Relaxed structures: CsTlIn2ICl3

The Cl and I atoms of CsTlIn2ICl3 were arranged in different patterns on the sites that they share. All patterns used one cell of 16 atoms with 8 of these sites, and the atoms and the lattice relaxed.

CsTlIn2ICl3 (Pm), relaxed in r2SCAN:
{"group": "Pm", "cell": {"a": 7.924, "b": 4.541, "c": 8.994, "beta": 108.69}, "sites": [["Cl", "1a", 0.2416, 0, 0.8123], ["Cl", "1a", 0.7833, 0, 0.3314], ["Cl", "1b", 0.7713, 0.5, 0.6827], ["Cs", "1a", 0.8992, 0, 0.9821], ["I", "1b", 0.2737, 0.5, 0.2147], ["In", "1a", 0.5363, 0, 0.4971], ["In", "1b", 0.4563, 0.5, 0.9627], ["Tl", "1b", 0.0384, 0.5, 0.5171]]}

CsTlIn2ICl3 (Pm), relaxed in HSE06:
{"group": "Pm", "cell": {"a": 8.339, "b": 4.681, "c": 8.837, "beta": 107.77}, "sites": [["Cl", "1a", 0.2474, 0, 0.805], ["Cl", "1a", 0.7884, 0, 0.3243], ["Cl", "1b", 0.7611, 0.5, 0.6949], ["Cs", "1a", 0.9254, 0, 0.9856], ["I", "1b", 0.2716, 0.5, 0.2262], ["In", "1a", 0.5437, 0, 0.492], ["In", "1b", 0.4482, 0.5, 0.9576], ["Tl", "1b", 0.0142, 0.5, 0.5143]]}

CsTlIn2ICl3 (Cm), relaxed in PBEsol:
{"group": "Cm", "cell": {"a": 13.028, "b": 10.245, "c": 8.918, "beta": 112.43}, "sites": [["Cl", "2a", 0.26, 0.5, 0.7913], ["Cl", "2a", 0.2686, 0, 0.3244], ["Cl", "4b", 0.4739, 0.2873, 0.6373], ["Cl", "4b", 0.4926, 0.2872, 0.1507], ["Cs", "4b", 0.2093, 0.2423, 0.0011], ["I", "2a", 0.255, 0.5, 0.3055], ["I", "2a", 0.355, 0, 0.8203], ["In", "2a", 0.4821, 0.5, 0.9188], ["In", "2a", 0.4893, 0, 0.2038], ["In", "4b", 0.2487, 0.24, 0.5316], ["Tl", "2a", 0.0055, 0.5, 0.5775], ["Tl", "2a", 0.0352, 0, 0.4172]]}

CsTlIn2ICl3 (P1), P1 order with 45% unlike pairs, relaxed in PBEsol:
16
Lattice="-6.9316 5.1965 0.6779 -6.8533 -5.0679 0.5185 3.9881 0.1013 7.4138" pbc="T T T"
In -3.077 2.163 0.403
Cs -12.994 0.26 1.475
Cl -2.255 -0.438 1.618
Cl -5.689 -1.863 2.252
I -5.585 2.186 2.756
Cl -9.827 0.44 3.275
Tl -2.292 2.751 3.916
In -4.212 -0.449 4.016
In 1.605 0.252 3.995
Tl -8.271 2.439 4.802
I -6.905 -0.404 5.946
Cl -3.858 -2.964 6.108
Cl -4.046 3.469 6.243
Cl -0.658 0.599 6.327
In 0.262 -1.874 7.358
Cs -3.72 0.341 7.873

CsTlIn2ICl3 (P1), P1 order with 45% unlike pairs, relaxed in HSE06:
16
Lattice="-7.2271 5.6312 0.8013 -7.0414 -5.3328 0.4344 4.132 0.2145 7.7143" pbc="T T T"
In -3.161 2.255 0.357
Cs -13.496 0.411 1.599
Cl -2.416 -0.433 1.653
Cl -5.989 -1.823 2.18
I -5.721 2.406 2.871
Cl -10.136 0.626 3.412
In -4.495 -0.44 4.048
Tl -2.353 3.248 4.187
In 1.774 0.251 4.267
Tl -8.504 2.589 4.959
Cl -3.94 -3.173 6.217
I -7.131 -0.199 6.294
Cl -4.095 3.923 6.545
Cl -0.679 0.788 6.653
In 0.154 -1.725 7.728
Cs -3.863 0.732 8.195
